Ru2MnO6 (R-3m)

The starting structure is that of PbRe2O6 (R-3m), with Pb replaced by Mn, and Re replaced by Ru.

VASP relaxed the atoms and the lattice in PBE+U, with PBE PAW potentials (O, Mn_pv, Ru_pv), a 520 eV cutoff, Gaussian smearing of 0.05 eV, U = 3.9 eV on Mn d and 4×4×4 k-points along the computed cell's own vectors. r2SCAN was run once at that geometry, with no U, from the same starting spins. The spins are collinear and spin–orbit coupling is left out, so no moment has an orbital part. An atom's moment is the part within a sphere round it, so the atoms' moments needn't add up to the cell's. In a test, such moments on V to Ni lay typically 0.2 to 0.4 μB from measured ordered moments. In a test, a search of spin orders like the one below ended with antiparallel spins for three in four known antiferromagnets, and with parallel ones for seven in eight ferromagnets.

Computing times, on virtual CPUs of a shared Intel Xeon server
Method | k-points | Work | Runs | Total CPU time
PBE+U (VASP) | 4×4×4 | 1 cell of 27 atoms, relaxed | 8 | 6.4 h
r2SCAN (VASP) | 4×4×4 | 1 cell of 27 atoms, fixed geometry | 1 | 1.9 h
A total includes any relaxation, mostly from another method's geometry, and further runs for band edges, spin states, other properties or references, whose cells and meshes can differ.

A machine-learned potential finds that the relaxed structure, once disturbed, distorts and gains about 18 meV per atom or more. In a metal, r2SCAN tends to overstate moments. The PBE+U formation energy is against the pure elements, each relaxed by the same method but with no U on Mn. It includes the fitted corrections of Wang et al. (2021) that the Materials Project uses: −0.687 eV for each O and −1.668 eV for each Mn. In a test on known compounds, such values lay typically 0.05 eV per atom from measured enthalpies, and over 0.18 in one case of ten. It doesn't show whether the crystal is stable against other compounds.

The crystal is trigonal (R-3m). Its 27-atom cell in JSON:
{"lattice_angstrom": [[4.851, 2.8007, 3.5524], [-4.851, 2.8007, 3.5524], [0.0, -5.6015, 3.5524]], "species": ["O", "O", "O", "O", "O", "O", "O", "O", "O", "O", "O", "O", "O", "O", "O", "O", "O", "O", "Mn", "Mn", "Mn", "Ru", "Ru", "Ru", "Ru", "Ru", "Ru"], "fractional": [[0.4083, 0.8195, 0.4083], [0.7496, 0.2504, 0.0], [0.8712, 0.6143, 0.8712], [0.2504, 0.7496, 0.0], [0.4083, 0.4083, 0.8195], [0.7496, 0.0, 0.2504], [0.8712, 0.8712, 0.6143], [0.1288, 0.3857, 0.1288], [0.3857, 0.1288, 0.1288], [0.0, 0.7496, 0.2504], [0.5917, 0.5917, 0.1805], [0.0, 0.2504, 0.7496], [0.1288, 0.1288, 0.3857], [0.5917, 0.1805, 0.5917], [0.8195, 0.4083, 0.4083], [0.2504, 0.0, 0.7496], [0.6143, 0.8712, 0.8712], [0.1805, 0.5917, 0.5917], [0.3617, 0.3617, 0.3617], [0.6383, 0.6383, 0.6383], [0.0, 0.0, 0.0], [0.1368, 0.5, 0.8632], [0.8632, 0.5, 0.1368], [0.5, 0.8632, 0.1368], [0.1368, 0.8632, 0.5], [0.5, 0.1368, 0.8632], [0.8632, 0.1368, 0.5]]}

Spin moments in μB, in the same order of atoms:
PBE+U: 0.00 −0.01 0.00 −0.01 0.00 −0.01 0.00 −0.02 −0.02 −0.01 0.00 −0.01 −0.02 0.00 0.00 −0.01 0.00 0.00 4.59 −4.59 4.66 −0.05 −0.05 −0.05 −0.05 −0.05 −0.05
r2SCAN: 0.01 0.01 0.02 0.01 0.01 0.01 0.02 −0.02 −0.02 0.01 −0.01 0.01 −0.02 −0.01 0.01 0.01 0.02 −0.01 4.45 −4.45 4.58 0.00 0.00 0.00 0.00 0.00 0.00

Net spin moment of the 27-atom cell: PBE+U gives 4.41 μB, r2SCAN gives 4.87 μB
Formation energy: PBE+U gives −1.462 eV/atom
Volume: PBE+U gives 10.73 Å³ per atom

In PBE+U the state given has antiparallel spins that don't cancel, and no gap or one of under 0.1 eV. Its spins started with sizes of 5 μB on Mn. The crystal was first relaxed from a start with parallel spins, and two other patterns of signs were then tried at that geometry. The lower lay 3 meV per atom of Mn below the first state, so it was relaxed in its turn and is the one given. The first had parallel spins, with a net moment of 13.32 μB for this cell. So small a difference leaves the true order open. The relaxation kept the symmetry of the atoms and their starting spins. Any distortions of under 0.02 Å were then averaged out.